Relaxed structures: In5Ga3As5Sb3

Biaxial strain was applied to In5Ga3As5Sb3 in the (0001) plane. Positive strain is tensile. Indices refer to the conventional cell of the ordered crystal (R3m). The atoms and the rest of the lattice relaxed, so that the only stress is the imposed one.

In5Ga3As5Sb3 (R3m), relaxed in r2SCAN (VASP):
{"group": "R3m", "cell": {"a": 4.327, "c": 85.338}, "sites": [["As", "3a", 0, 0, 0.2534], ["As", "3a", 0, 0, 0.5031], ["As", "3a", 0, 0, 0.6236], ["As", "3a", 0, 0, 0.7485], ["As", "3a", 0, 0, 0.9984], ["Ga", "3a", 0, 0, 0.3398], ["Ga", "3a", 0, 0, 0.5948], ["Ga", "3a", 0, 0, 0.8445], ["In", "3a", 0, 0, 0.0922], ["In", "3a", 0, 0, 0.2226], ["In", "3a", 0, 0, 0.4722], ["In", "3a", 0, 0, 0.7177], ["In", "3a", 0, 0, 0.9673], ["Sb", "3a", 0, 0, 0.1253], ["Sb", "3a", 0, 0, 0.371], ["Sb", "3a", 0, 0, 0.8756]]}

In5Ga3As5Sb3 (R3m), relaxed in PBEsol (VASP):
{"group": "R3m", "cell": {"a": 4.31, "c": 84.99}, "sites": [["As", "3a", 0, 0, 0.2535], ["As", "3a", 0, 0, 0.5031], ["As", "3a", 0, 0, 0.6236], ["As", "3a", 0, 0, 0.7485], ["As", "3a", 0, 0, 0.9985], ["Ga", "3a", 0, 0, 0.3397], ["Ga", "3a", 0, 0, 0.5947], ["Ga", "3a", 0, 0, 0.8445], ["In", "3a", 0, 0, 0.0922], ["In", "3a", 0, 0, 0.2226], ["In", "3a", 0, 0, 0.4722], ["In", "3a", 0, 0, 0.7177], ["In", "3a", 0, 0, 0.9673], ["Sb", "3a", 0, 0, 0.1253], ["Sb", "3a", 0, 0, 0.3709], ["Sb", "3a", 0, 0, 0.8756]]}

In5Ga3As5Sb3 (R3m), relaxed in vdW-DF3-opt2 (Quantum ESPRESSO):
{"group": "R3m", "cell": {"a": 4.347, "c": 85.651}, "sites": [["As", "3a", 0, 0, 0.2534], ["As", "3a", 0, 0, 0.5031], ["As", "3a", 0, 0, 0.6236], ["As", "3a", 0, 0, 0.7485], ["As", "3a", 0, 0, 0.9985], ["Ga", "3a", 0, 0, 0.3398], ["Ga", "3a", 0, 0, 0.5947], ["Ga", "3a", 0, 0, 0.8445], ["In", "3a", 0, 0, 0.0923], ["In", "3a", 0, 0, 0.2225], ["In", "3a", 0, 0, 0.4722], ["In", "3a", 0, 0, 0.7177], ["In", "3a", 0, 0, 0.9673], ["Sb", "3a", 0, 0, 0.1253], ["Sb", "3a", 0, 0, 0.371], ["Sb", "3a", 0, 0, 0.8756]]}

In5Ga3As5Sb3 (R3m), -2.4% biaxial strain in the (0001) plane, relaxed in r2SCAN (VASP):
{"group": "R3m", "cell": {"a": 4.226, "c": 86.42}, "sites": [["As", "3a", 0, 0, 0.2533], ["As", "3a", 0, 0, 0.503], ["As", "3a", 0, 0, 0.6233], ["As", "3a", 0, 0, 0.7483], ["As", "3a", 0, 0, 0.9982], ["Ga", "3a", 0, 0, 0.3398], ["Ga", "3a", 0, 0, 0.5949], ["Ga", "3a", 0, 0, 0.8447], ["In", "3a", 0, 0, 0.0925], ["In", "3a", 0, 0, 0.2229], ["In", "3a", 0, 0, 0.4726], ["In", "3a", 0, 0, 0.7179], ["In", "3a", 0, 0, 0.9675], ["Sb", "3a", 0, 0, 0.1251], ["Sb", "3a", 0, 0, 0.3706], ["Sb", "3a", 0, 0, 0.8754]]}

In5Ga3As5Sb3 (R3m), -2.4% biaxial strain in the (0001) plane, relaxed in PBEsol (VASP):
{"group": "R3m", "cell": {"a": 4.207, "c": 86.3}, "sites": [["As", "3a", 0, 0, 0.2533], ["As", "3a", 0, 0, 0.503], ["As", "3a", 0, 0, 0.6233], ["As", "3a", 0, 0, 0.7483], ["As", "3a", 0, 0, 0.9982], ["Ga", "3a", 0, 0, 0.3397], ["Ga", "3a", 0, 0, 0.5949], ["Ga", "3a", 0, 0, 0.8446], ["In", "3a", 0, 0, 0.0926], ["In", "3a", 0, 0, 0.223], ["In", "3a", 0, 0, 0.4726], ["In", "3a", 0, 0, 0.718], ["In", "3a", 0, 0, 0.9676], ["Sb", "3a", 0, 0, 0.125], ["Sb", "3a", 0, 0, 0.3705], ["Sb", "3a", 0, 0, 0.8753]]}

In5Ga3As5Sb3 (R3m), -1.2% biaxial strain in the (0001) plane, relaxed in r2SCAN (VASP):
{"group": "R3m", "cell": {"a": 4.278, "c": 85.83}, "sites": [["As", "3a", 0, 0, 0.2534], ["As", "3a", 0, 0, 0.5031], ["As", "3a", 0, 0, 0.6235], ["As", "3a", 0, 0, 0.7484], ["As", "3a", 0, 0, 0.9983], ["Ga", "3a", 0, 0, 0.3398], ["Ga", "3a", 0, 0, 0.5948], ["Ga", "3a", 0, 0, 0.8446], ["In", "3a", 0, 0, 0.0924], ["In", "3a", 0, 0, 0.2227], ["In", "3a", 0, 0, 0.4724], ["In", "3a", 0, 0, 0.7178], ["In", "3a", 0, 0, 0.9674], ["Sb", "3a", 0, 0, 0.1252], ["Sb", "3a", 0, 0, 0.3708], ["Sb", "3a", 0, 0, 0.8755]]}

In5Ga3As5Sb3 (R3m), -1.2% biaxial strain in the (0001) plane, relaxed in PBEsol (VASP):
{"group": "R3m", "cell": {"a": 4.258, "c": 85.601}, "sites": [["As", "3a", 0, 0, 0.2534], ["As", "3a", 0, 0, 0.5031], ["As", "3a", 0, 0, 0.6235], ["As", "3a", 0, 0, 0.7484], ["As", "3a", 0, 0, 0.9984], ["Ga", "3a", 0, 0, 0.3397], ["Ga", "3a", 0, 0, 0.5948], ["Ga", "3a", 0, 0, 0.8446], ["In", "3a", 0, 0, 0.0924], ["In", "3a", 0, 0, 0.2228], ["In", "3a", 0, 0, 0.4724], ["In", "3a", 0, 0, 0.7178], ["In", "3a", 0, 0, 0.9674], ["Sb", "3a", 0, 0, 0.1252], ["Sb", "3a", 0, 0, 0.3707], ["Sb", "3a", 0, 0, 0.8755]]}

In5Ga3As5Sb3 (R3m), +1.2% biaxial strain in the (0001) plane, relaxed in r2SCAN (VASP) (doubtful: the differences between the cells may be largely numerical noise or rounding):
{"group": "R3m", "cell": {"a": 4.382, "c": 84.765}, "sites": [["As", "3a", 0, 0, 0.2535], ["As", "3a", 0, 0, 0.5031], ["As", "3a", 0, 0, 0.6238], ["As", "3a", 0, 0, 0.7486], ["As", "3a", 0, 0, 0.9985], ["Ga", "3a", 0, 0, 0.3398], ["Ga", "3a", 0, 0, 0.5947], ["Ga", "3a", 0, 0, 0.8444], ["In", "3a", 0, 0, 0.0921], ["In", "3a", 0, 0, 0.2224], ["In", "3a", 0, 0, 0.472], ["In", "3a", 0, 0, 0.7176], ["In", "3a", 0, 0, 0.9672], ["Sb", "3a", 0, 0, 0.1254], ["Sb", "3a", 0, 0, 0.3712], ["Sb", "3a", 0, 0, 0.8758]]}

In5Ga3As5Sb3 (R3m), +1.2% biaxial strain in the (0001) plane, relaxed in PBEsol (VASP):
{"group": "R3m", "cell": {"a": 4.362, "c": 84.421}, "sites": [["As", "3a", 0, 0, 0.2535], ["As", "3a", 0, 0, 0.5032], ["As", "3a", 0, 0, 0.6238], ["As", "3a", 0, 0, 0.7487], ["As", "3a", 0, 0, 0.9986], ["Ga", "3a", 0, 0, 0.3397], ["Ga", "3a", 0, 0, 0.5947], ["Ga", "3a", 0, 0, 0.8444], ["In", "3a", 0, 0, 0.0921], ["In", "3a", 0, 0, 0.2224], ["In", "3a", 0, 0, 0.472], ["In", "3a", 0, 0, 0.7175], ["In", "3a", 0, 0, 0.9672], ["Sb", "3a", 0, 0, 0.1254], ["Sb", "3a", 0, 0, 0.3711], ["Sb", "3a", 0, 0, 0.8758]]}

In5Ga3As5Sb3 (R3m), +2.4% biaxial strain in the (0001) plane, relaxed in r2SCAN (VASP) (doubtful: the differences between the cells may be largely numerical noise or rounding):
{"group": "R3m", "cell": {"a": 4.434, "c": 84.227}, "sites": [["As", "3a", 0, 0, 0.2535], ["As", "3a", 0, 0, 0.5031], ["As", "3a", 0, 0, 0.6239], ["As", "3a", 0, 0, 0.7487], ["As", "3a", 0, 0, 0.9986], ["Ga", "3a", 0, 0, 0.3398], ["Ga", "3a", 0, 0, 0.5947], ["Ga", "3a", 0, 0, 0.8444], ["In", "3a", 0, 0, 0.092], ["In", "3a", 0, 0, 0.2222], ["In", "3a", 0, 0, 0.4718], ["In", "3a", 0, 0, 0.7174], ["In", "3a", 0, 0, 0.9671], ["Sb", "3a", 0, 0, 0.1256], ["Sb", "3a", 0, 0, 0.3714], ["Sb", "3a", 0, 0, 0.8759]]}

In5Ga3As5Sb3 (R3m), +2.4% biaxial strain in the (0001) plane, relaxed in PBEsol (VASP):
{"group": "R3m", "cell": {"a": 4.414, "c": 83.852}, "sites": [["As", "3a", 0, 0, 0.2536], ["As", "3a", 0, 0, 0.5032], ["As", "3a", 0, 0, 0.6239], ["As", "3a", 0, 0, 0.7488], ["As", "3a", 0, 0, 0.9987], ["Ga", "3a", 0, 0, 0.3396], ["Ga", "3a", 0, 0, 0.5946], ["Ga", "3a", 0, 0, 0.8443], ["In", "3a", 0, 0, 0.0919], ["In", "3a", 0, 0, 0.2222], ["In", "3a", 0, 0, 0.4718], ["In", "3a", 0, 0, 0.7174], ["In", "3a", 0, 0, 0.9671], ["Sb", "3a", 0, 0, 0.1255], ["Sb", "3a", 0, 0, 0.3713], ["Sb", "3a", 0, 0, 0.8759]]}

In5Ga3As5Sb3 (R3m), +2.4% biaxial strain in the (0001) plane, relaxed in vdW-DF3-opt2 (Quantum ESPRESSO):
{"group": "R3m", "cell": {"a": 4.452, "c": 84.505}, "sites": [["As", "3a", 0, 0, 0.2535], ["As", "3a", 0, 0, 0.5032], ["As", "3a", 0, 0, 0.6239], ["As", "3a", 0, 0, 0.7488], ["As", "3a", 0, 0, 0.9987], ["Ga", "3a", 0, 0, 0.3397], ["Ga", "3a", 0, 0, 0.5946], ["Ga", "3a", 0, 0, 0.8443], ["In", "3a", 0, 0, 0.092], ["In", "3a", 0, 0, 0.2222], ["In", "3a", 0, 0, 0.4718], ["In", "3a", 0, 0, 0.7174], ["In", "3a", 0, 0, 0.967], ["Sb", "3a", 0, 0, 0.1256], ["Sb", "3a", 0, 0, 0.3714], ["Sb", "3a", 0, 0, 0.8759]]}

In5Ga3As5Sb3 (R3m), +2.4% biaxial strain in the (0001) plane, other dimensions held, relaxed in r2SCAN (VASP):
{"group": "R3m", "cell": {"a": 4.434, "c": 85.372}, "sites": [["As", "3a", 0, 0, 0.2534], ["As", "3a", 0, 0, 0.503], ["As", "3a", 0, 0, 0.6238], ["As", "3a", 0, 0, 0.7486], ["As", "3a", 0, 0, 0.9985], ["Ga", "3a", 0, 0, 0.3398], ["Ga", "3a", 0, 0, 0.5948], ["Ga", "3a", 0, 0, 0.8444], ["In", "3a", 0, 0, 0.092], ["In", "3a", 0, 0, 0.2223], ["In", "3a", 0, 0, 0.4719], ["In", "3a", 0, 0, 0.7175], ["In", "3a", 0, 0, 0.9671], ["Sb", "3a", 0, 0, 0.1255], ["Sb", "3a", 0, 0, 0.3713], ["Sb", "3a", 0, 0, 0.8758]]}

In5Ga3As5Sb3 (R3m), +2.4% biaxial strain in the (0001) plane, other dimensions held, relaxed in PBEsol (VASP):
{"group": "R3m", "cell": {"a": 4.414, "c": 84.999}, "sites": [["As", "3a", 0, 0, 0.2534], ["As", "3a", 0, 0, 0.5031], ["As", "3a", 0, 0, 0.6238], ["As", "3a", 0, 0, 0.7487], ["As", "3a", 0, 0, 0.9986], ["Ga", "3a", 0, 0, 0.3398], ["Ga", "3a", 0, 0, 0.5947], ["Ga", "3a", 0, 0, 0.8444], ["In", "3a", 0, 0, 0.0921], ["In", "3a", 0, 0, 0.2223], ["In", "3a", 0, 0, 0.4719], ["In", "3a", 0, 0, 0.7175], ["In", "3a", 0, 0, 0.9671], ["Sb", "3a", 0, 0, 0.1255], ["Sb", "3a", 0, 0, 0.3713], ["Sb", "3a", 0, 0, 0.8758]]}
